Cu7AgS4 (Cm)

Cu7AgS4 was modelled from Cu2Te (C2/m) by replacing Te by S, then replacing 12.5% of the Cu by Ag in an ordered pattern.

Structure relaxed by rVV10 in a DFT program. Relaxed separately: r2SCAN+D3(BJ).

Computing times, on virtual CPUs of a shared AMD EPYC server
Method | k-points | One run
rVV10 | 8×5×8 | 2.8 min on 1 CPU
r2SCAN+D3(BJ) | 8×5×8 | 2.9 min on 1 CPU
One run is the wall time to compute the 12-atom cell from scratch, at fixed geometry with those k-points, plus any analysis of its bands, orbitals and charges, which differs between methods.

The formation energy's elemental references include the S8 molecule. The density of states is a broadened average over interpolated bands, and can be 20% or more from the value at the Fermi level itself. The geometry comes from the rVV10 functional, which tends to make lattice constants too large, by up to about 3%.

{"space_group": "Cm (No. 8)", "abc_angstrom": [14.052, 3.822, 7.727], "angles": [90, 113.08, 90], "sites": [["Ag", "2a", 0.1069, 0, 0.1233], ["Cu", "2a", 0.6402, 0, 0.6273], ["Cu", "2a", 0.3642, 0, 0.363], ["Cu", "2a", 0.8708, 0, 0.8755], ["Cu", "2a", 0.2201, 0, 0.88], ["Cu", "2a", 0.7226, 0, 0.3807], ["Cu", "2a", 0.2888, 0, 0.6185], ["Cu", "2a", 0.7805, 0, 0.1136], ["S", "2a", 0.3969, 0, 0.0893], ["S", "2a", 0.8942, 0, 0.5905], ["S", "2a", 0.1062, 0, 0.4464], ["S", "2a", 0.6086, 0, 0.892]]}

Property | Method and value
Formation energy (eV/atom) | rVV10 gives −0.075, r2SCAN+D3(BJ) gives −0.124
Volume per atom (Å³) | rVV10 gives 15.91, r2SCAN+D3(BJ) gives 14.76
Density of states within 0.4 eV of E_F (states/eV per atom) | rVV10 gives 0.12, r2SCAN+D3(BJ) gives 0.08

It has no band gap in rVV10, and the states at the Fermi level are mainly S p and Cu d. The hybrid HSE06+D3(BJ) in a DFT program has no result, as its relaxation didn't settle in 14 steps.

At 0 K, rVV10 finds it unstable, with imaginary vibration at the zone centre (down to 79i cm⁻¹).